Relaxed structures: In3Ga2N5

In In3Ga2N5, one In atom in 15 (site 2 of 2) was replaced by Sc or Cd. All runs used one cell of 50 atoms, in which the atoms and the lattice relaxed.

In3Ga2N5 (I-4m2), relaxed in r2SCAN+D3(BJ):
{"group": "I-4m2", "cell": {"a": 3.368, "c": 24.095}, "sites": [["Ga", "4e", 0, 0, 0.2069], ["In", "2a", 0, 0, 0], ["In", "4e", 0, 0, 0.3909], ["N", "2c", 0, 0.5, 0.25], ["N", "4f", 0, 0.5, 0.0546], ["N", "4f", 0, 0.5, 0.6641]]}

Sc substituting for In (site 2 of 2) in In3Ga2N5 (I-4m2), 1 in 15, relaxed in r2SCAN:
50
Lattice="-6.7483 3.3725 0 3.3742 6.7449 0 5.0612 1.6862 -12.0799" pbc="T T T"
In 5.063 1.693 -12.072
In 5.061 5.049 -12.072
In 1.687 5.068 -12.072
In 1.686 8.425 -12.072
In 5.061 8.431 -12.076
N 1.699 3.374 -10.759
N 5.049 6.743 -10.759
N 1.687 10.117 -10.762
N 5.113 3.371 -10.731
N 1.635 6.746 -10.731
Sc 0 6.745 -9.453
In 0.005 3.391 -9.442
In 3.391 3.369 -9.447
In 3.358 6.749 -9.447
In -0.004 10.099 -9.442
N 3.375 1.676 -8.124
N 0.001 5.107 -8.146
N 3.374 5.059 -8.121
N -0.001 8.383 -8.146
N 3.373 8.441 -8.124
Ga 1.687 1.686 -7.088
Ga -1.68 5.06 -7.091
Ga 1.681 5.062 -7.091
Ga -1.681 8.428 -7.091
Ga 1.68 8.43 -7.091
N -1.687 3.372 -6.046
N 1.687 3.375 -6.045
N -1.688 6.744 -6.04
N 1.688 6.746 -6.04
N 5.062 6.743 -6.045
Ga 0 3.372 -5.001
Ga 3.374 3.374 -5
Ga 0 6.745 -4.997
Ga 3.374 6.744 -5
Ga 0 10.118 -5.001
N 0 1.686 -3.962
N -3.374 5.059 -3.962
N 0.001 5.058 -3.96
N 3.374 5.059 -3.959
N -0.001 8.432 -3.96
In 1.687 1.686 -2.635
In -1.687 5.058 -2.634
In 1.688 5.058 -2.631
In -1.688 8.432 -2.631
In 1.687 8.432 -2.634
N -5.06 3.374 -1.313
N -1.687 3.372 -1.311
N 1.686 3.371 -1.313
N -1.689 6.744 -1.313
N 1.689 6.746 -1.313

Sc substituting for In (site 2 of 2) in In3Ga2N5 (I-4m2), 1 in 15, relaxed in PBEsol:
50
Lattice="-6.7385 3.3672 0 3.3692 6.7343 0 5.0539 1.6836 -12.0578" pbc="T T T"
In 5.054 8.418 -12.052
In 5.055 1.691 -12.05
In 5.053 5.041 -12.049
In 1.685 5.061 -12.049
In 1.683 8.411 -12.05
N 1.698 3.369 -10.741
N 5.11 3.366 -10.712
N 1.628 6.736 -10.712
N 5.04 6.732 -10.741
N 1.685 10.102 -10.744
In 0.005 3.389 -9.43
In 3.388 3.363 -9.434
Sc 0 6.734 -9.441
In 3.35 6.739 -9.434
In -0.005 10.08 -9.43
N 3.37 1.672 -8.116
N 0.001 5.104 -8.138
N 3.369 5.051 -8.112
N -0.001 8.365 -8.138
N 3.368 8.43 -8.116
Ga 1.685 1.684 -7.08
Ga -1.677 5.052 -7.083
Ga 1.678 5.055 -7.082
Ga -1.678 8.414 -7.082
Ga 1.677 8.417 -7.083
N -1.685 3.367 -6.036
N 1.684 3.369 -6.035
N -1.686 6.733 -6.029
N 1.686 6.736 -6.029
N 5.054 6.732 -6.035
Ga 0 3.366 -4.989
Ga 3.369 3.368 -4.987
Ga 0 6.734 -4.985
Ga 3.37 6.733 -4.987
Ga 0 10.102 -4.989
N 0 1.684 -3.949
N 0.001 5.049 -3.947
N -3.369 5.051 -3.949
N 3.369 5.051 -3.946
N -0.001 8.419 -3.947
In 1.685 1.684 -2.626
In -1.685 5.05 -2.624
In 1.685 5.05 -2.622
In -1.685 8.419 -2.622
In 1.684 8.419 -2.624
N -5.052 3.369 -1.308
N -1.685 3.367 -1.306
N 1.683 3.366 -1.308
N -1.687 6.733 -1.308
N 1.686 6.736 -1.308

Sc substituting for In (site 2 of 2) in In3Ga2N5 (I-4m2), 1 in 15, relaxed in r2SCAN+D3(BJ):
50
Lattice="-6.7274 3.3619 0 3.3637 6.7238 0 5.0455 1.681 -12.0453" pbc="T T T"
In 5.047 1.688 -12.038
In 5.045 5.034 -12.037
In 1.682 5.052 -12.037
In 1.681 8.398 -12.038
In 5.046 8.405 -12.041
N 1.694 3.364 -10.727
N 5.097 3.361 -10.7
N 1.63 6.725 -10.7
N 5.033 6.722 -10.727
N 1.682 10.086 -10.73
In 0.005 3.381 -9.414
In 3.38 3.358 -9.418
Sc 0 6.724 -9.425
In 3.347 6.728 -9.418
In -0.005 10.067 -9.414
N 3.365 1.67 -8.099
N 3.364 5.043 -8.096
N 0.001 5.091 -8.121
N -0.001 8.357 -8.121
N 3.363 8.415 -8.099
Ga 1.682 1.681 -7.067
Ga -1.674 5.044 -7.07
Ga 1.676 5.047 -7.069
Ga -1.676 8.401 -7.069
Ga 1.674 8.403 -7.07
N -1.682 3.362 -6.029
N 1.682 3.364 -6.028
N -1.683 6.723 -6.023
N 1.683 6.725 -6.023
N 5.046 6.722 -6.028
Ga 0 3.361 -4.988
Ga 3.363 3.363 -4.987
Ga 0 6.724 -4.984
Ga 3.364 6.723 -4.987
Ga 0 10.086 -4.988
N 0 1.681 -3.952
N -3.364 5.043 -3.952
N 0.001 5.042 -3.95
N -0.001 8.406 -3.95
N 3.364 5.043 -3.95
In 1.682 1.681 -2.629
In -1.682 5.042 -2.628
In 1.682 5.042 -2.625
In -1.682 8.406 -2.625
In 1.682 8.405 -2.628
N -5.044 3.363 -1.31
N -1.682 3.362 -1.308
N 1.68 3.36 -1.31
N -1.684 6.722 -1.31
N 1.684 6.725 -1.31

Cd substituting for In (site 2 of 2) in In3Ga2N5 (I-4m2), 1 in 15, relaxed in r2SCAN:
50
Lattice="-6.7466 3.3744 0 3.3695 6.7412 0 5.0581 1.6834 -12.1446" pbc="T T T"
In 5.055 8.426 -12.137
N 5.002 3.371 -10.877
N 1.738 6.74 -10.877
N 1.676 3.37 -10.815
N 5.065 6.741 -10.815
N 1.682 10.113 -10.819
In -0.004 3.395 -9.489
In 3.389 3.37 -9.502
Cd -0.003 6.743 -9.503
In 3.352 6.741 -9.502
In -0.002 10.091 -9.489
N 3.374 1.684 -8.162
N 3.37 5.056 -8.16
N 3.367 8.427 -8.162
N -0.002 5.016 -8.105
N -0.004 8.469 -8.105
Ga 1.686 1.685 -7.124
Ga -1.683 5.056 -7.117
Ga 1.68 5.055 -7.119
Ga -1.687 8.431 -7.119
Ga 1.677 8.429 -7.117
N -1.688 3.372 -6.053
N 1.692 3.363 -6.062
N -1.694 6.744 -6.066
N 1.688 6.742 -6.066
N 5.048 6.748 -6.062
Ga 0.001 3.371 -5.024
Ga 3.373 3.367 -5.021
Ga -0.003 6.743 -5.031
Ga 3.368 6.744 -5.021
Ga -0.007 10.115 -5.024
N 0.002 1.686 -3.976
N -3.377 5.059 -3.976
N -0.001 5.059 -3.987
N 3.37 5.056 -3.981
N -0.005 8.427 -3.987
In -1.686 5.062 -2.653
In 1.682 5.055 -2.654
In -1.688 8.431 -2.654
In 1.68 8.423 -2.653
In 1.686 1.685 -2.642
N -5.062 3.368 -1.328
N -1.688 3.372 -1.348
N 1.686 3.376 -1.328
N 1.674 6.735 -1.334
N -1.68 6.751 -1.334
In -3.368 3.369 -0.005
In -0.008 3.375 -0.005
In -3.37 6.744 -0.004
In 3.364 6.742 -0.004

Cd substituting for In (site 2 of 2) in In3Ga2N5 (I-4m2), 1 in 15, relaxed in PBEsol:
50
Lattice="-6.7365 3.3698 0 3.3644 6.7319 0 5.0505 1.6811 -12.1184" pbc="T T T"
In 5.047 8.414 -12.111
N 1.676 3.366 -10.794
N 5.004 3.366 -10.849
N 1.726 6.731 -10.849
N 5.055 6.731 -10.794
N 1.679 10.099 -10.798
In -0.003 3.391 -9.473
In 3.385 3.365 -9.486
Cd -0.003 6.733 -9.484
In 3.345 6.732 -9.486
In -0.003 10.076 -9.473
N 3.369 1.681 -8.151
N 3.362 8.416 -8.151
N -0.002 5.015 -8.099
N 3.365 5.049 -8.149
N -0.005 8.452 -8.099
Ga 1.683 1.683 -7.113
Ga -1.68 5.05 -7.107
Ga 1.678 5.048 -7.109
Ga -1.684 8.419 -7.109
Ga 1.674 8.417 -7.107
N 1.689 3.359 -6.05
N -1.692 6.734 -6.053
N 1.685 6.732 -6.053
N 5.041 6.738 -6.05
N -1.685 3.367 -6.042
Ga 0.001 3.366 -5.01
Ga 3.368 3.363 -5.007
Ga -0.003 6.733 -5.017
Ga 3.363 6.734 -5.007
Ga -0.007 10.101 -5.01
N 0.002 1.683 -3.962
N 3.365 5.049 -3.967
N -3.372 5.051 -3.962
N -0.001 5.052 -3.973
N -0.005 8.415 -3.973
In 1.683 1.683 -2.632
In 1.68 5.048 -2.643
In -1.683 5.055 -2.642
In -1.686 8.419 -2.643
In 1.677 8.412 -2.642
N -5.054 3.364 -1.322
N -1.685 3.367 -1.341
N 1.683 3.371 -1.322
N -1.678 6.741 -1.328
N 1.672 6.726 -1.328
In -3.363 3.366 -0.003
In -0.007 3.369 -0.003
In -3.366 6.733 -0.002
In 3.359 6.733 -0.002

Cd substituting for In (site 2 of 2) in In3Ga2N5 (I-4m2), 1 in 15, relaxed in r2SCAN+D3(BJ):
50
Lattice="-6.7249 3.3617 0 3.3607 6.72 0 5.0428 1.6791 -12.111" pbc="T T T"
In 5.041 8.4 -12.104
N 1.672 3.36 -10.784
N 4.989 3.361 -10.845
N 1.734 6.719 -10.845
N 5.05 6.72 -10.784
N 1.679 10.081 -10.789
In -0.003 3.384 -9.462
In 3.379 3.359 -9.475
Cd -0.001 6.721 -9.476
In 3.343 6.721 -9.475
In 0.001 10.057 -9.462
N 3.364 1.679 -8.138
N -0.001 5.001 -8.081
N 3.361 5.04 -8.136
N -0.002 8.44 -8.081
N 3.359 8.401 -8.138
Ga 1.681 1.68 -7.104
Ga -1.677 5.039 -7.096
Ga 1.677 5.039 -7.099
Ga -1.68 8.402 -7.099
Ga 1.675 8.402 -7.096
N -1.682 3.361 -6.036
N 1.688 3.353 -6.046
N -1.688 6.721 -6.049
N 1.685 6.72 -6.049
N 5.035 6.727 -6.046
Ga 0.002 3.36 -5.011
Ga 3.363 3.357 -5.008
Ga -0.001 6.721 -5.018
Ga 3.359 6.722 -5.008
Ga -0.005 10.082 -5.011
N 0.002 1.68 -3.967
N -3.366 5.041 -3.967
N 0 5.042 -3.977
N 3.361 5.04 -3.972
N -0.003 8.399 -3.977
In 1.681 1.68 -2.636
In -1.68 5.045 -2.647
In 1.678 5.039 -2.648
In -1.681 8.403 -2.648
In 1.677 8.396 -2.647
N -5.045 3.356 -1.325
N -1.682 3.361 -1.344
N 1.682 3.365 -1.325
N -1.673 6.728 -1.331
N 1.67 6.713 -1.331
In -3.357 3.357 -0.005
In -0.007 3.365 -0.005
In -3.358 6.721 -0.004
In 3.355 6.72 -0.004
